Relaxed structures: Pb2ZrTiO6

Biaxial strain was applied to Pb2ZrTiO6 in the (100) plane. Positive strain is tensile. The atoms and the rest of the lattice relaxed, so that the only stress is the imposed one.

Pb2ZrTiO6 (P4mm), -1.2% biaxial strain in the (100) plane, relaxed in PBE (VASP):
{"group": "Pmm2", "cell": {"a": 3.954, "b": 4.039, "c": 8.804}, "sites": [["O", "1b", 0, 0.5, 0.2707], ["O", "1b", 0, 0.5, 0.7478], ["O", "1c", 0.5, 0, 0.2649], ["O", "1c", 0.5, 0, 0.7458], ["O", "1d", 0.5, 0.5, 0.5114], ["O", "1d", 0.5, 0.5, 0.9841], ["Pb", "1a", 0, 0, 0.4478], ["Pb", "1a", 0, 0, 0.9191], ["Ti", "1d", 0.5, 0.5, 0.712], ["Zr", "1d", 0.5, 0.5, 0.2062]]}

Pb2ZrTiO6 (P4mm), -2.4% biaxial strain in the (100) plane, relaxed in PBE (VASP):
{"group": "Pmm2", "cell": {"a": 3.906, "b": 4.077, "c": 8.697}, "sites": [["O", "1b", 0, 0.5, 0.2736], ["O", "1b", 0, 0.5, 0.7481], ["O", "1c", 0.5, 0, 0.2614], ["O", "1c", 0.5, 0, 0.7441], ["O", "1d", 0.5, 0.5, 0.5092], ["O", "1d", 0.5, 0.5, 0.9818], ["Pb", "1a", 0, 0, 0.4505], ["Pb", "1a", 0, 0, 0.9213], ["Ti", "1d", 0.5, 0.5, 0.7127], ["Zr", "1d", 0.5, 0.5, 0.2072]]}

Pb2ZrTiO6 (P4mm), -3.6% biaxial strain in the (100) plane, relaxed in PBE (VASP) (doubtful):
{"group": "Pmm2", "cell": {"a": 3.858, "b": 4.117, "c": 8.59}, "sites": [["O", "1b", 0, 0.5, 0.2768], ["O", "1b", 0, 0.5, 0.7485], ["O", "1c", 0.5, 0, 0.2576], ["O", "1c", 0.5, 0, 0.7424], ["O", "1d", 0.5, 0.5, 0.5069], ["O", "1d", 0.5, 0.5, 0.9795], ["Pb", "1a", 0, 0, 0.4529], ["Pb", "1a", 0, 0, 0.9236], ["Ti", "1d", 0.5, 0.5, 0.7133], ["Zr", "1d", 0.5, 0.5, 0.2082]]}

Pb2ZrTiO6 (P4mm), -3.6% biaxial strain in the (100) plane, other dimensions held, relaxed in PBE (VASP):
{"group": "Pmm2", "cell": {"a": 3.858, "b": 4.002, "c": 8.59}, "sites": [["O", "1b", 0, 0.5, 0.2741], ["O", "1b", 0, 0.5, 0.747], ["O", "1c", 0.5, 0, 0.2619], ["O", "1c", 0.5, 0, 0.743], ["O", "1d", 0.5, 0.5, 0.5054], ["O", "1d", 0.5, 0.5, 0.9774], ["Pb", "1a", 0, 0, 0.456], ["Pb", "1a", 0, 0, 0.9261], ["Ti", "1d", 0.5, 0.5, 0.7123], ["Zr", "1d", 0.5, 0.5, 0.2067]]}
